Cubic RuNi2Al from first principles

RuNi2Al was derived from MnNi2Al (I4/mmm; itself made from Ni2MnGa by substitution) by replacing Mn by Ru.

PBEsol: plane-wave DFT (Quantum ESPRESSO), gave the structure
PET-OMat-S: machine-learned potential, relaxed for itself
r2SCAN: meta-GGA DFT (VASP), at the PBEsol geometry
LDA: plane-wave DFT (VASP), relaxed for itself

Computing times, on virtual CPUs of a shared server
Method | k-points | One run
PBEsol (Quantum ESPRESSO) | 13×13×13 | 1.8 min on 4 CPUs
LDA (VASP) | 13×13×13 | not given
r2SCAN (VASP) | 13×13×13 | not given
PET-OMat-S | n/a | under 1 s on 1 CPU
One run is the wall time to compute the 4-atom cell from scratch, at fixed geometry with those k-points, plus any analysis of its bands, orbitals and charges, which differs between methods.

A machine-learned potential finds that this structure, once disturbed, distorts and gains at least 93 meV per atom. The density of states is a broadened average over interpolated bands, and can be 20% or more from the value at the Fermi level itself. The Fermi velocity is from interpolated bands, which at times puts it 10 to 20% too low. Bulk RuNi2Al was computed with parallel spins. At its relaxed geometry under PBEsol, one antiparallel start ends about 30 meV per magnetic atom higher, and no other order was tried.

data_RuNi2Al
_symmetry_space_group_name_H-M 'Fm-3m'
_symmetry_Int_Tables_number 225
_cell_length_a 5.77
_cell_length_b 5.77
_cell_length_c 5.77
_cell_angle_alpha 90
_cell_angle_beta 90
_cell_angle_gamma 90
loop_
_atom_site_label
_atom_site_fract_x
_atom_site_fract_y
_atom_site_fract_z
Al1 0 0 0
Ru1 0 0 0.5
Ni1 0.25 0.25 0.25

At 0 K, PET-OMat-S finds it unstable against strain.

Property | PBEsol | PET-OMat-S | r2SCAN | LDA
Formation energy (eV/atom) | −0.127 | −0.157 | n/a | −0.150
Spin moment per atom (μB) | 0.27 | n/a | 0.54 | 0.23
Volume per atom (Å³) | 12.00 | 12.38 | n/a | 11.71
Density of states at E_F (states/eV per atom) | 1.39 | n/a | 0.90 | 1.47
Mean Fermi velocity (10⁵ m/s) | 1.5 | n/a | 3.1 | 1.4

It has no band gap in PBEsol, and the states at the Fermi level are mainly Ni d and Ru d.